Relaxed structures: Mg

Films of Mg with (001) faces were cut to different thicknesses. Each has the bulk's composition, and bare surfaces. The in-plane lattice was held at the bulk's, and all atoms relaxed.

The (001) surface of Mg (Fm-3m), 6.8 Å film, relaxed in PBE (VASP):
3
Lattice="3.1939 0 0 0 3.1939 0 0 0 17.5133" pbc="T T F"
Mg 1.597 1.597 6.606
Mg 0 0 8.757
Mg 1.597 1.597 10.908

The (001) surface of Mg (Fm-3m), 11.3 Å film, relaxed in PBE (VASP):
5
Lattice="3.1939 0 0 0 3.1939 0 0 0 22.0266" pbc="T T F"
Mg 1.597 1.597 6.627
Mg 0 0 8.826
Mg 1.597 1.597 11.013
Mg 0 0 13.201
Mg 1.597 1.597 15.399

The (001) surface of Mg (Fm-3m), 15.8 Å film, relaxed in PBE (VASP):
7
Lattice="3.1939 0 0 0 3.1939 0 0 0 26.5399" pbc="T T F"
Mg 1.597 1.597 6.597
Mg 0 0 8.828
Mg 1.597 1.597 11.047
Mg 0 0 13.27
Mg 1.597 1.597 15.493
Mg 0 0 17.712
Mg 1.597 1.597 19.943

The (001) surface of Mg (Fm-3m), 20.3 Å film, relaxed in PBE (VASP):
9
Lattice="3.1939 0 0 0 3.1939 0 0 0 31.0532" pbc="T T F"
Mg 1.597 1.597 6.567
Mg 0 0 8.819
Mg 1.597 1.597 11.048
Mg 0 0 13.285
Mg 1.597 1.597 15.527
Mg 0 0 17.768
Mg 1.597 1.597 20.006
Mg 0 0 22.234
Mg 1.597 1.597 24.486
